Computed properties of HfZrWC3 (C2/m)

This crystal was modelled from HfZrNbC3 (Imm2; itself made from ZrC by substitution) by rearranging the Zr and Hf atoms into a pattern of space group C2/m, then replacing Nb by W.

Method
VASP relaxed the cell in r2SCAN, with PBE PAW potentials (C, Zr_sv, Hf_pv, W_sv), a 520 eV cutoff, Gaussian smearing of 0.1 eV. A copy was also relaxed with PBE (Quantum ESPRESSO), the machine-learned potential PET-OMAD-S and PBEsol (VASP).

Computing times, on virtual CPUs of a shared server
Method | k-points | One run
r2SCAN (VASP) | 7×6×7 | not given
r2SCAN (GPAW) | 7×6×7 | 6.2 min on 8 CPUs
PBE (Quantum ESPRESSO) | 7×6×7 | not given
PBEsol (VASP) | 7×6×7 | not given
SCAN (GPAW) | 7×6×7 | 6.2 min on 8 CPUs
PET-OMAD-S | n/a | under 1 s on 1 CPU
One run is the wall time to compute the 12-atom cell from scratch, at fixed geometry with those k-points, plus any analysis of its bands, orbitals and charges, which differs between methods.

The density of states is a broadened average over interpolated bands, and can be 20% or more from the value at the Fermi level itself. The formation energy's elemental references include diamond-cubic C.

Structure
{"space_group": "C2/m (No. 12)", "abc_angstrom": [5.572, 9.658, 5.573], "angles": [90, 109.51, 90], "sites": [["C", "4i", 0.7464, 0, 0.247], ["C", "8j", 0.2498, 0.1602, 0.2466], ["Zr", "4h", 0, 0.1678, 0.5], ["Hf", "4g", 0, 0.3321, 0], ["W", "2a", 0, 0, 0], ["W", "2d", 0, 0.5, 0.5]]}

Properties
Method | Formation energy (eV/atom) | Volume per atom (Å³) | Bulk modulus (GPa) | Density of states within 0.4 eV of E_F (states/eV per atom)
r2SCAN | −0.725 | 11.78 | n/a | 0.29
PBE | −0.622 | 11.84 | n/a | 0.31
PET-OMAD-S | −0.666 | 11.55 | 264 | n/a
PBEsol | −0.653 | 11.55 | n/a | 0.30

It has no band gap in r2SCAN.

Stability
At 0 K, PET-OMAD-S finds no imaginary vibration at the zone centre.